Hexagonal Ru3Al5 from first principles

Ru3Al5 was modelled from Ag3Al5 (P-6m2; itself made from Al by substitution) by replacing Ag by Ru.

Method
We optimised the atoms and lattice with plane-wave r2SCAN in our DFT code, keeping the symmetry. For comparison we relaxed it with the hybrid HSE06 (our DFT code), PBEsol (our DFT code) and the machine-learned potential PET-OMat-S.

Computing times, on virtual CPUs of a shared AMD EPYC server
Method | k-points | One run
r2SCAN (our DFT code) | 14×14×2 | 47 s on 1 CPU
PBEsol (our DFT code) | 14×14×2 | 21 s on 1 CPU
rSCAN (VASP) | 14×14×2 | not given
HSE06 (our DFT code) | 11×11×2 | 81 s on 2 CPUs
PET-OMat-S | n/a | under 1 s on 1 CPU
One run is the wall time to compute the 8-atom cell from scratch, at fixed geometry with those k-points, plus any analysis of its bands, orbitals and charges, which differs between methods.

HSE06 tends to make a metal's bands too wide and its moments too large, so a GGA is often nearer to measurement. The density of states is a broadened average over interpolated bands, and can be 20% or more from the value at the Fermi level itself.

Structure
The crystal is hexagonal (P-6m2). Its primitive cell in extended XYZ format, in Å:
8
Lattice="2.8746 0 0 -1.4373 2.4895 0 0 0 16.1536" pbc="T T T"
Al 0 1.66 14.227
Al 0 1.66 1.927
Al 1.437 0.83 8.077
Al 0 1.66 5.765
Al 0 1.66 10.389
Ru 1.437 0.83 0
Ru 1.437 0.83 3.876
Ru 1.437 0.83 12.277

Properties
Property | Method and value
Formation energy (eV/atom) | r2SCAN gives −0.375, HSE06 gives −0.461, PBEsol gives −0.328, PET-OMat-S gives −0.331
Volume per atom (Å³) | r2SCAN gives 14.45, HSE06 gives 14.42, PBEsol gives 14.41, PET-OMat-S gives 14.76
Bulk modulus (GPa) | HSE06 gives 149, PBEsol gives 149, PET-OMat-S gives 146
Density of states at E_F (states/eV per atom) | r2SCAN gives 0.44, HSE06 gives 0.34, PBEsol gives 0.50
Highest phonon at Γ (cm⁻¹) | HSE06 gives 417, PET-OMat-S gives 383

It has no band gap in r2SCAN, and the states at the Fermi level are mainly Ru d and Al p. It has none in HSE06 either.

Stability
At 0 K, PBEsol finds an imaginary vibration in a supercell of 400 atoms, which may only come from too few k-points.